Computed properties of LuRu2BP (Cmcm)

This crystal was derived from YRu2CP (Cmcm) by replacing C by B, then replacing Y by Lu.

We optimised the atoms and lattice with plane-wave PBEsol in our DFT code, keeping the symmetry. For comparison we relaxed it with the hybrid HSE06 (our DFT code) and the machine-learned potential MACE-MPA-0.

Computing times, on virtual CPUs of a shared AMD EPYC server
Method | k-points | One run
PBEsol (our DFT code) | 8×8×4 | 62 s on 1 CPU
r2SCAN (our DFT code) | 8×8×4 | 1.8 min on 1 CPU
SCAN+rVV10 (VASP) | 8×8×4 | not given
HSE06 (our DFT code) | 8×8×4 | 2.8 min on 16 CPUs
HISS (our DFT code) | 8×8×4 | 2.7 min on 16 CPUs
MACE-MPA-0 | n/a | under 1 s on 1 CPU
One run is the wall time to compute the 10-atom cell from scratch, at fixed geometry with those k-points, plus any analysis of its bands, orbitals and charges, which differs between methods.

The formation energy's elemental references include orthorhombic P. HSE06 tends to make a metal's bands too wide and its moments too large, so a GGA is often nearer to measurement. The density of states is a broadened average over interpolated bands, and can be 20% or more from the value at the Fermi level itself.

Property | Method and value
Formation energy (eV/atom) | PBEsol gives −0.711, HSE06 gives −0.837, MACE-MPA-0 gives −0.704
Volume per atom (Å³) | PBEsol gives 14.34, HSE06 gives 14.44, MACE-MPA-0 gives 14.80
Bulk modulus (GPa) | PBEsol gives 204, MACE-MPA-0 gives 184
Density of states at E_F (states/eV per atom) | PBEsol gives 0.44, HSE06 gives 0.33
Shear modulus (GPa) | PBEsol gives 73, MACE-MPA-0 gives 52
Debye temperature from elasticity (K) | PBEsol gives 378, MACE-MPA-0 gives 321

It has no band gap in PBEsol, and the states at the Fermi level are mainly Ru d. It has none in HSE06 or HISS either.

At 0 K, PBEsol finds no imaginary vibration at the zone centre.

data_LuRu2BP
_symmetry_space_group_name_H-M 'Cmcm'
_symmetry_Int_Tables_number 63
_cell_length_a 3.748
_cell_length_b 10.995
_cell_length_c 6.961
_cell_angle_alpha 90
_cell_angle_beta 90
_cell_angle_gamma 90
loop_
_atom_site_label
_atom_site_fract_x
_atom_site_fract_y
_atom_site_fract_z
B1 0 0 0
P1 0 0.2681 0.25
Lu1 0 0.5459 0.25
Ru1 0 0.1699 0.5579